Relaxed structures: ScAlN2

Films of ScAlN2 were cut with (001), (100), (110) or (101) faces. Each has the bulk's composition, and bare surfaces. Indices refer to the conventional cell of the ordered crystal (P4/nmm). On the cubic axes of the simpler crystal in which Al and Sc aren't told apart, (001) is of the type {100}, (100) is of the type {110}, (110) is of the type {100} and (101) is of the type {221}. The in-plane lattice was held at the bulk's, and all atoms relaxed.

ScAlN2 (P4/nmm), relaxed in r2SCAN+rVV10:
{"group": "P4/nmm", "origin": 2, "cell": {"a": 3.071, "c": 8.419}, "sites": [["Al", "2c", 0.25, 0.25, 0.6175], ["N", "2c", 0.25, 0.25, 0.3888], ["N", "2c", 0.25, 0.25, 0.8611], ["Sc", "2c", 0.25, 0.25, 0.1363]]}

The (001) surface of ScAlN2 (P4/nmm), 8.4 Å film, relaxed in HSE06:
8
Lattice="3.0686 0 0 0 3.0686 0 0 0 19.1345" pbc="T T F"
N 1.534 0 6.558
Sc 0 1.534 6.552
Al 1.534 0 8.578
N 0 1.534 8.632
N 1.534 0 10.502
Al 0 1.534 10.557
Sc 1.534 0 12.583
N 0 1.534 12.577

The (001) surface of ScAlN2 (P4/nmm), 8.4 Å film, relaxed in PBEsol:
8
Lattice="3.063 0 0 0 3.063 0 0 0 19.1345" pbc="T T F"
Sc 0 1.532 6.545
N 1.532 0 6.55
Al 1.532 0 8.569
N 0 1.532 8.628
N 1.532 0 10.506
Al 0 1.532 10.566
Sc 1.532 0 12.59
N 0 1.532 12.584

The (001) surface of ScAlN2 (P4/nmm), 8.4 Å film, relaxed in r2SCAN:
8
Lattice="3.0767 0 0 0 3.0767 0 0 0 19.1345" pbc="T T F"
Sc 0 1.538 6.545
N 1.538 0 6.561
Al 1.538 0 8.575
N 0 1.538 8.633
N 1.538 0 10.501
Al 0 1.538 10.56
Sc 1.538 0 12.589
N 0 1.538 12.574

The (001) surface of ScAlN2 (P4/nmm), 8.4 Å film, relaxed in r2SCAN+rVV10:
8
Lattice="3.0712 0 0 0 3.0712 0 0 0 19.1345" pbc="T T F"
Sc 0 1.536 6.543
N 1.536 0 6.561
Al 1.536 0 8.575
N 0 1.536 8.632
N 1.536 0 10.502
Al 0 1.536 10.56
Sc 1.536 0 12.591
N 0 1.536 12.573

The (100) surface of ScAlN2 (P4/nmm), 12.3 Å film, relaxed in HSE06:
32
Lattice="3.0686 0 0 0 8.4188 0 0 0 23.72" pbc="T T F"
N 1.534 1.254 6.519
Sc 1.534 7.24 6.506
N 1.534 5.126 6.645
Al 1.534 3.194 6.857
Sc 0 1.126 7.901
Al 0 5.19 7.909
N 0 7.264 7.874
N 0 3.266 8.092
N 1.534 1.143 9.59
N 1.534 5.164 9.616
Sc 1.534 7.277 9.579
Al 1.534 3.217 9.677
Al 0 5.205 11.036
N 0 7.26 11.046
Sc 0 1.135 11.059
N 0 3.266 11.087
N 1.534 5.153 12.633
N 1.534 1.158 12.674
Al 1.534 3.214 12.684
Sc 1.534 7.284 12.661
Al 0 5.202 14.043
Sc 0 1.142 14.141
N 0 3.255 14.104
N 0 7.276 14.131
N 1.534 5.153 15.628
N 1.534 1.154 15.846
Al 1.534 3.229 15.811
Sc 1.534 7.292 15.819
Al 0 5.225 16.863
N 0 3.292 17.075
Sc 0 1.179 17.214
N 0 7.165 17.201

The (100) surface of ScAlN2 (P4/nmm), 12.3 Å film, relaxed in PBEsol:
32
Lattice="3.063 0 0 0 8.4161 0 0 0 23.72" pbc="T T F"
N 1.532 1.225 6.526
Sc 1.532 7.265 6.511
N 1.532 5.133 6.653
Al 1.532 3.193 6.858
Sc 0 1.119 7.919
Al 0 5.203 7.927
N 0 7.275 7.892
N 0 3.258 8.106
N 1.532 1.133 9.593
N 1.532 5.165 9.616
Sc 1.532 7.284 9.579
Al 1.532 3.208 9.678
Al 0 5.213 11.045
N 0 7.269 11.049
Sc 0 1.122 11.062
N 0 3.26 11.094
N 1.532 5.156 12.627
N 1.532 1.147 12.671
Al 1.532 3.203 12.675
Sc 1.532 7.294 12.658
Al 0 5.208 14.042
Sc 0 1.132 14.141
N 0 3.251 14.104
N 0 7.283 14.127
N 1.532 5.158 15.614
N 1.532 1.141 15.828
Al 1.532 3.213 15.793
Sc 1.532 7.297 15.801
Al 0 5.223 16.862
N 0 3.284 17.067
Sc 0 1.151 17.209
N 0 7.192 17.194

The (100) surface of ScAlN2 (P4/nmm), 12.3 Å film, relaxed in r2SCAN:
32
Lattice="3.0767 0 0 0 8.4298 0 0 0 23.72" pbc="T T F"
N 1.538 1.25 6.508
Sc 1.538 7.272 6.483
N 1.538 5.135 6.634
Al 1.538 3.201 6.847
Sc 0 1.128 7.896
Al 0 5.204 7.88
N 0 7.275 7.863
N 0 3.274 8.076
N 1.538 1.149 9.584
N 1.538 5.169 9.617
Sc 1.538 7.286 9.57
Al 1.538 3.223 9.678
Al 0 5.214 11.027
N 0 7.269 11.043
Sc 0 1.134 11.057
N 0 3.272 11.081
N 1.538 5.158 12.639
N 1.538 1.161 12.677
Al 1.538 3.216 12.693
Sc 1.538 7.296 12.663
Al 0 5.207 14.042
Sc 0 1.144 14.15
N 0 3.261 14.103
N 0 7.281 14.136
N 1.538 5.155 15.644
Al 1.538 3.226 15.84
Sc 1.538 7.302 15.824
N 1.538 1.155 15.857
Al 0 5.228 16.873
N 0 3.295 17.086
Sc 0 1.158 17.237
N 0 7.18 17.212

The (100) surface of ScAlN2 (P4/nmm), 12.3 Å film, relaxed in r2SCAN+rVV10:
32
Lattice="3.0712 0 0 0 8.4187 0 0 0 23.72" pbc="T T F"
N 1.536 1.241 6.513
Sc 1.536 7.27 6.488
N 1.536 5.129 6.642
Al 1.536 3.197 6.85
Sc 0 1.125 7.907
Al 0 5.199 7.893
N 0 7.268 7.873
N 0 3.268 8.086
N 1.536 1.145 9.586
N 1.536 5.163 9.618
Sc 1.536 7.279 9.571
Al 1.536 3.217 9.679
Al 0 5.208 11.032
N 0 7.261 11.045
Sc 0 1.13 11.061
N 0 3.267 11.085
N 1.536 5.152 12.635
N 1.536 1.157 12.675
Al 1.536 3.21 12.688
Sc 1.536 7.289 12.659
Al 0 5.202 14.041
Sc 0 1.14 14.149
N 0 3.256 14.102
N 0 7.274 14.134
N 1.536 5.151 15.634
N 1.536 1.151 15.847
Al 1.536 3.22 15.828
Sc 1.536 7.294 15.813
Al 0 5.221 16.87
N 0 3.29 17.078
Sc 0 1.149 17.232
N 0 7.178 17.207

The (110) surface of ScAlN2 (P4/nmm), 10.8 Å film, relaxed in HSE06:
40
Lattice="8.4188 0 0 0 4.3397 0 0 0 21.6631" pbc="T T F"
Sc 7.202 1.085 6.442
Sc 1.217 3.255 6.442
N 1.235 1.085 6.458
N 7.184 3.255 6.458
N 5.123 1.085 6.691
N 3.296 3.255 6.691
Al 3.228 1.085 6.787
Al 5.191 3.255 6.787
Sc 1.103 1.085 8.641
N 7.274 1.085 8.628
N 1.145 3.255 8.628
Sc 7.315 3.255 8.641
Al 5.212 1.085 8.744
Al 3.207 3.255 8.744
N 3.248 1.085 8.778
N 5.171 3.255 8.778
N 1.131 1.085 10.832
Al 3.203 1.085 10.832
N 5.169 1.085 10.832
Sc 7.299 1.085 10.832
Sc 1.12 3.255 10.832
N 3.25 3.255 10.832
Al 5.216 3.255 10.832
N 7.288 3.255 10.832
N 3.248 1.085 12.885
Al 5.212 1.085 12.919
Al 3.207 3.255 12.919
N 5.171 3.255 12.885
Sc 1.103 1.085 13.022
N 7.274 1.085 13.035
N 1.145 3.255 13.035
Sc 7.315 3.255 13.022
Al 3.228 1.085 14.876
Al 5.191 3.255 14.876
N 5.123 1.085 14.972
N 3.296 3.255 14.972
N 1.235 1.085 15.205
Sc 7.202 1.085 15.221
Sc 1.217 3.255 15.221
N 7.184 3.255 15.205

The (110) surface of ScAlN2 (P4/nmm), 10.8 Å film, relaxed in PBEsol:
40
Lattice="8.4161 0 0 0 4.3318 0 0 0 21.6631" pbc="T T F"
N 1.208 1.083 6.473
Sc 7.224 1.083 6.453
Sc 1.192 3.249 6.453
N 7.208 3.249 6.473
N 5.129 1.083 6.681
N 3.288 3.249 6.681
Al 3.217 1.083 6.777
Al 5.199 3.249 6.777
Sc 1.097 1.083 8.644
N 7.278 1.083 8.631
N 1.138 3.249 8.631
Sc 7.319 3.249 8.644
Al 5.219 1.083 8.744
Al 3.197 3.249 8.744
N 3.244 1.083 8.776
N 5.172 3.249 8.776
N 1.123 1.083 10.832
Al 3.194 1.083 10.832
N 5.17 1.083 10.832
Sc 7.305 1.083 10.832
Sc 1.111 3.249 10.832
N 3.246 3.249 10.832
Al 5.222 3.249 10.832
N 7.293 3.249 10.832
N 3.244 1.083 12.887
Al 5.219 1.083 12.919
Al 3.197 3.249 12.919
N 5.172 3.249 12.887
Sc 1.097 1.083 13.019
N 7.278 1.083 13.032
N 1.138 3.249 13.032
Sc 7.319 3.249 13.019
Al 3.217 1.083 14.886
Al 5.199 3.249 14.886
N 5.129 1.083 14.982
N 3.288 3.249 14.982
N 1.208 1.083 15.19
Sc 7.224 1.083 15.21
Sc 1.192 3.249 15.21
N 7.208 3.249 15.19

The (110) surface of ScAlN2 (P4/nmm), 10.8 Å film, relaxed in r2SCAN:
40
Lattice="8.4298 0 0 0 4.3512 0 0 0 21.6631" pbc="T T F"
Sc 7.214 1.088 6.431
Sc 1.216 3.263 6.431
N 1.238 1.088 6.453
N 7.192 3.263 6.453
N 5.128 1.088 6.687
N 3.301 3.263 6.687
Al 3.231 1.088 6.779
Al 5.198 3.263 6.779
Sc 1.102 1.088 8.635
N 7.281 1.088 8.623
N 1.148 3.263 8.623
Sc 7.328 3.263 8.635
Al 5.221 1.088 8.742
Al 3.209 3.263 8.742
N 3.254 1.088 8.774
N 5.176 3.263 8.774
N 1.135 1.088 10.832
Al 3.204 1.088 10.832
N 5.174 1.088 10.832
Sc 7.312 1.088 10.832
Sc 1.118 3.263 10.832
N 3.256 3.263 10.832
Al 5.225 3.263 10.832
N 7.295 3.263 10.832
N 3.254 1.088 12.889
Al 5.221 1.088 12.921
Al 3.209 3.263 12.921
N 5.176 3.263 12.889
Sc 1.102 1.088 13.028
N 7.281 1.088 13.04
N 1.148 3.263 13.04
Sc 7.328 3.263 13.028
Al 3.231 1.088 14.884
Al 5.198 3.263 14.884
N 5.128 1.088 14.976
N 3.301 3.263 14.976
N 1.238 1.088 15.21
Sc 7.214 1.088 15.232
Sc 1.216 3.263 15.232
N 7.192 3.263 15.21

The (110) surface of ScAlN2 (P4/nmm), 10.8 Å film, relaxed in r2SCAN+rVV10:
40
Lattice="8.4187 0 0 0 4.3433 0 0 0 21.6631" pbc="T T F"
Sc 7.211 1.086 6.433
Sc 1.208 3.257 6.433
N 1.23 1.086 6.458
N 7.189 3.257 6.458
N 5.124 1.086 6.69
N 3.295 3.257 6.69
Al 3.226 1.086 6.78
Al 5.193 3.257 6.78
Sc 1.099 1.086 8.638
N 7.273 1.086 8.626
N 1.146 3.257 8.626
Sc 7.32 3.257 8.638
Al 5.215 1.086 8.745
Al 3.204 3.257 8.745
N 3.249 1.086 8.776
N 5.17 3.257 8.776
N 1.132 1.086 10.832
Al 3.199 1.086 10.832
N 5.167 1.086 10.832
Sc 7.303 1.086 10.832
Sc 1.115 3.257 10.832
N 3.251 3.257 10.832
Al 5.219 3.257 10.832
N 7.287 3.257 10.832
N 3.249 1.086 12.887
Al 5.215 1.086 12.919
Al 3.204 3.257 12.919
N 5.17 3.257 12.887
Sc 1.099 1.086 13.025
N 7.273 1.086 13.037
N 1.146 3.257 13.037
Sc 7.32 3.257 13.025
Al 3.226 1.086 14.883
Al 5.193 3.257 14.883
N 5.124 1.086 14.973
N 3.295 3.257 14.973
N 1.23 1.086 15.205
Sc 7.211 1.086 15.23
Sc 1.208 3.257 15.23
N 7.189 3.257 15.205

The (101) surface of ScAlN2 (P4/nmm), 11.5 Å film, relaxed in HSE06:
32
Lattice="8.9606 0 0 0 3.0686 0 0 0 23.8543" pbc="T T F"
N 3.08 1.534 6.371
Sc 7.442 0 6.531
Al 2.178 0 6.625
N 0.365 0 7.047
N 6.504 1.534 7.469
Al 4.411 1.534 7.629
N 4.289 0 8.718
Sc 0.277 1.534 8.655
Sc 6.281 0 9.392
N 1.916 1.534 9.706
N 8.368 0 10.023
Al 3.727 1.534 10.205
Al 1.503 0 10.829
N 5.779 1.534 10.773
Sc 7.95 1.534 11.523
N 3.325 0 11.552
Sc 5.256 0 12.331
N 0.921 1.534 12.302
Al 2.742 1.534 13.025
N 7.427 0 13.082
Al 0.518 0 13.649
N 4.838 1.534 13.831
N 2.33 0 14.149
Sc 6.925 1.534 14.462
N 8.917 1.534 15.136
Sc 3.968 0 15.2
Al 8.795 0 16.225
N 6.702 0 16.385
N 3.88 1.534 16.807
Al 2.068 1.534 17.229
Sc 5.764 1.534 17.323
N 1.166 0 17.483

The (101) surface of ScAlN2 (P4/nmm), 11.5 Å film, relaxed in PBEsol:
32
Lattice="8.9562 0 0 0 3.063 0 0 0 23.8543" pbc="T T F"
N 3.091 1.532 6.384
Sc 7.438 0 6.531
Al 2.185 0 6.687
N 0.354 0 7.076
N 6.522 1.532 7.514
Al 4.434 1.532 7.634
N 4.285 0 8.738
Sc 0.251 1.532 8.662
Sc 6.3 0 9.396
N 1.91 1.532 9.69
N 8.366 0 10.048
Al 3.733 1.532 10.198
Al 1.48 0 10.832
N 5.785 1.532 10.774
Sc 7.938 1.532 11.534
N 3.317 0 11.555
Sc 5.262 0 12.32
N 0.926 1.532 12.299
Al 2.764 1.532 13.022
N 7.414 0 13.081
Al 0.51 0 13.656
N 4.834 1.532 13.806
N 2.334 0 14.164
Sc 6.899 1.532 14.459
N 8.915 1.532 15.116
Sc 3.992 0 15.192
Al 8.766 0 16.22
N 6.677 0 16.34
N 3.89 1.532 16.778
Al 2.058 1.532 17.167
Sc 5.762 1.532 17.323
N 1.153 0 17.47

The (101) surface of ScAlN2 (P4/nmm), 11.5 Å film, relaxed in r2SCAN:
32
Lattice="8.9737 0 0 0 3.0767 0 0 0 23.8543" pbc="T T F"
N 3.081 1.538 6.369
Sc 7.449 0 6.509
Al 2.178 0 6.607
N 0.367 0 7.038
N 6.513 1.538 7.468
Al 4.422 1.538 7.62
Sc 0.278 1.538 8.643
N 4.294 0 8.711
Sc 6.299 0 9.383
N 1.918 1.538 9.705
N 8.388 0 10.026
Al 3.736 1.538 10.199
Al 1.501 0 10.824
N 5.786 1.538 10.767
N 3.326 0 11.546
Sc 7.961 1.538 11.524
Sc 5.264 0 12.33
N 0.926 1.538 12.308
Al 2.751 1.538 13.03
N 7.439 0 13.087
Al 0.516 0 13.655
N 4.837 1.538 13.829
N 2.334 0 14.15
Sc 6.927 1.538 14.471
N 8.931 1.538 15.144
Sc 3.973 0 15.212
Al 8.803 0 16.234
N 6.712 0 16.386
N 3.884 1.538 16.816
Al 2.073 1.538 17.248
Sc 5.776 1.538 17.346
N 1.17 0 17.486

The (101) surface of ScAlN2 (P4/nmm), 11.5 Å film, relaxed in r2SCAN+rVV10:
32
Lattice="8.9614 0 0 0 3.0712 0 0 0 23.8543" pbc="T T F"
N 3.079 1.536 6.377
Sc 7.435 0 6.513
Al 2.174 0 6.619
N 0.363 0 7.045
N 6.508 1.536 7.487
Al 4.416 1.536 7.63
Sc 0.271 1.536 8.647
N 4.286 0 8.721
Sc 6.294 0 9.386
N 1.915 1.536 9.703
N 8.376 0 10.03
Al 3.731 1.536 10.202
Al 1.495 0 10.826
N 5.779 1.536 10.77
N 3.32 0 11.549
Sc 7.948 1.536 11.527
Sc 5.26 0 12.327
N 0.926 1.536 12.305
Al 2.751 1.536 13.028
N 7.428 0 13.084
Al 0.515 0 13.652
N 4.831 1.536 13.824
N 2.331 0 14.151
Sc 6.913 1.536 14.469
N 8.921 1.536 15.133
Sc 3.974 0 15.207
Al 8.791 0 16.225
N 6.699 0 16.368
N 3.883 1.536 16.809
Al 2.072 1.536 17.236
Sc 5.772 1.536 17.342
N 1.167 0 17.477
